Relaxed structures: Ba3Au2Zn2P4

In Ba3Au2Zn2P4, one Zn atom in 8 was replaced by Ga or Hg. All runs used one cell of 44 atoms, in which the atoms and the lattice relaxed.

Ba3Au2Zn2P4 (P-3m1), relaxed in PBEsol:
{"group": "P-3m1", "cell": {"a": 4.265, "c": 16.381}, "sites": [["Au", "2d", "1/3", "2/3", 0.8587], ["Ba", "1a", 0, 0, 0], ["Ba", "2c", 0, 0, 0.2818], ["P", "2d", "1/3", "2/3", 0.1401], ["P", "2d", "1/3", "2/3", 0.5944], ["Zn", "2d", "1/3", "2/3", 0.4443]]}

Ba3Au2Zn2P4 (P-3m1), relaxed in r2SCAN+rVV10:
{"group": "P-3m1", "cell": {"a": 4.302, "c": 16.459}, "sites": [["Au", "2d", "1/3", "2/3", 0.1406], ["Ba", "1a", 0, 0, 0], ["Ba", "2c", 0, 0, 0.2808], ["P", "2d", "1/3", "2/3", 0.4058], ["P", "2d", "1/3", "2/3", 0.8602], ["Zn", "2d", "1/3", "2/3", 0.5551]]}

Ga substituting for Zn in Ba3Au2Zn2P4 (P-3m1), 1 in 8, relaxed in r2SCAN:
{"group": "P3m1", "cell": {"a": 8.663, "c": 16.513}, "sites": [["Au", "1a", 0, 0, 0.1415], ["Au", "1c", "2/3", "1/3", 0.8591], ["Au", "3d", 0.1666, 0.3333, 0.8594], ["Au", "3d", 0.5003, 0.0006, 0.1409], ["Ba", "1b", "1/3", "2/3", 0.0002], ["Ba", "1b", "1/3", "2/3", 0.2789], ["Ba", "1b", "1/3", "2/3", 0.7203], ["Ba", "3d", 0.3325, 0.1662, 0.2816], ["Ba", "3d", 0.333, 0.1665, 0.7197], ["Ba", "3d", 0.3334, 0.1667, 0.0003], ["Ga", "1a", 0, 0, 0.5576], ["P", "1a", 0, 0, 0.4119], ["P", "1a", 0, 0, 0.8593], ["P", "1c", "2/3", "1/3", 0.1409], ["P", "1c", "2/3", "1/3", 0.5933], ["P", "3d", 0.0016, 0.5008, 0.4056], ["P", "3d", 0.1665, 0.3331, 0.1401], ["P", "3d", 0.1684, 0.3369, 0.5924], ["P", "3d", 0.5, 0.0001, 0.86], ["Zn", "1c", "2/3", "1/3", 0.445], ["Zn", "3d", 0.1708, 0.3417, 0.4436], ["Zn", "3d", 0.5005, 0.001, 0.5538]]}

Ga substituting for Zn in Ba3Au2Zn2P4 (P-3m1), 1 in 8, relaxed in PBEsol:
{"group": "P3m1", "cell": {"a": 8.55, "c": 16.332}, "sites": [["Au", "1a", 0, 0, 0.142], ["Au", "1c", "2/3", "1/3", 0.8587], ["Au", "3d", 0.1666, 0.3333, 0.8589], ["Au", "3d", 0.5002, 0.0004, 0.1415], ["Ba", "1b", "1/3", "2/3", 0.0003], ["Ba", "1b", "1/3", "2/3", 0.2798], ["Ba", "1b", "1/3", "2/3", 0.7197], ["Ba", "3d", 0.3324, 0.1662, 0.2822], ["Ba", "3d", 0.3334, 0.1667, 0.0003], ["Ba", "3d", 0.3335, 0.1668, 0.7192], ["Ga", "1a", 0, 0, 0.5583], ["P", "1a", 0, 0, 0.4111], ["P", "1a", 0, 0, 0.859], ["P", "1c", "2/3", "1/3", 0.1415], ["P", "1c", "2/3", "1/3", 0.5939], ["P", "3d", 0.0012, 0.5006, 0.405], ["P", "3d", 0.1666, 0.3331, 0.14], ["P", "3d", 0.1684, 0.3368, 0.593], ["P", "3d", 0.5, 0.0001, 0.8599], ["Zn", "1c", "2/3", "1/3", 0.4438], ["Zn", "3d", 0.1705, 0.341, 0.4426], ["Zn", "3d", 0.5009, 0.0018, 0.5547]]}

Hg substituting for Zn in Ba3Au2Zn2P4 (P-3m1), 1 in 8, relaxed in r2SCAN:
{"group": "P3m1", "cell": {"a": 8.672, "c": 16.564}, "sites": [["Au", "1a", 0, 0, 0.1404], ["Au", "1c", "2/3", "1/3", 0.8596], ["Au", "3d", 0, 0.5, 0.1402], ["Au", "3d", 0.1663, 0.3325, 0.8597], ["Ba", "1b", "1/3", "2/3", 0], ["Ba", "1b", "1/3", "2/3", 0.2804], ["Ba", "1b", "1/3", "2/3", 0.7227], ["Ba", "3d", 0.333, 0.1665, 0.0002], ["Ba", "3d", 0.3338, 0.1669, 0.2803], ["Ba", "3d", 0.3343, 0.1672, 0.7193], ["Hg", "1a", 0, 0, 0.5657], ["P", "1a", 0, 0, 0.4009], ["P", "1a", 0, 0, 0.8592], ["P", "1c", "2/3", "1/3", 0.1385], ["P", "1c", "2/3", "1/3", 0.5933], ["P", "3d", 0.1667, 0.3334, 0.1395], ["P", "3d", 0.1743, 0.3485, 0.5944], ["P", "3d", 0.5002, 0.0004, 0.8607], ["P", "3d", 0.5002, 0.0005, 0.4056], ["Zn", "1c", "2/3", "1/3", 0.4448], ["Zn", "3d", 0.0014, 0.5007, 0.554], ["Zn", "3d", 0.1665, 0.333, 0.4442]]}

Hg substituting for Zn in Ba3Au2Zn2P4 (P-3m1), 1 in 8, relaxed in PBEsol:
{"group": "P3m1", "cell": {"a": 8.558, "c": 16.379}, "sites": [["Au", "1a", 0, 0, 0.1412], ["Au", "1c", "2/3", "1/3", 0.8591], ["Au", "3d", 0, 0.5, 0.1409], ["Au", "3d", 0.1664, 0.3327, 0.8591], ["Ba", "1b", "1/3", "2/3", 0], ["Ba", "1b", "1/3", "2/3", 0.281], ["Ba", "1b", "1/3", "2/3", 0.7219], ["Ba", "3d", 0.3329, 0.1665, 0.0002], ["Ba", "3d", 0.3341, 0.1671, 0.7187], ["Ba", "3d", 0.3342, 0.1671, 0.281], ["Hg", "1a", 0, 0, 0.5646], ["P", "1a", 0, 0, 0.4002], ["P", "1a", 0, 0, 0.8587], ["P", "1c", "2/3", "1/3", 0.1384], ["P", "1c", "2/3", "1/3", 0.5939], ["P", "3d", 0.1667, 0.3334, 0.1398], ["P", "3d", 0.174, 0.348, 0.5952], ["P", "3d", 0.5002, 0.0003, 0.4051], ["P", "3d", 0.5002, 0.0004, 0.8608], ["Zn", "1c", "2/3", "1/3", 0.4438], ["Zn", "3d", 0.0007, 0.5003, 0.5551], ["Zn", "3d", 0.1668, 0.3336, 0.4433]]}

Hg substituting for Zn in Ba3Au2Zn2P4 (P-3m1), 1 in 8, relaxed in r2SCAN+rVV10:
{"group": "P3m1", "cell": {"a": 8.631, "c": 16.464}, "sites": [["Au", "1a", 0, 0, 0.1403], ["Au", "1c", "2/3", "1/3", 0.8598], ["Au", "3d", 0.0001, 0.5001, 0.1401], ["Au", "3d", 0.1663, 0.3326, 0.8598], ["Ba", "1b", "1/3", "2/3", 0], ["Ba", "1b", "1/3", "2/3", 0.2802], ["Ba", "1b", "1/3", "2/3", 0.723], ["Ba", "3d", 0.333, 0.1665, 0.0002], ["Ba", "3d", 0.3341, 0.167, 0.7195], ["Ba", "3d", 0.3341, 0.1671, 0.2801], ["Hg", "1a", 0, 0, 0.5657], ["P", "1a", 0, 0, 0.4005], ["P", "1a", 0, 0, 0.8593], ["P", "1c", "2/3", "1/3", 0.1382], ["P", "1c", "2/3", "1/3", 0.5937], ["P", "3d", 0.1667, 0.3334, 0.1393], ["P", "3d", 0.1743, 0.3485, 0.5948], ["P", "3d", 0.5002, 0.0005, 0.861], ["P", "3d", 0.5002, 0.0005, 0.4052], ["Zn", "1c", "2/3", "1/3", 0.4444], ["Zn", "3d", 0.0011, 0.5005, 0.5544], ["Zn", "3d", 0.1665, 0.3329, 0.4438]]}
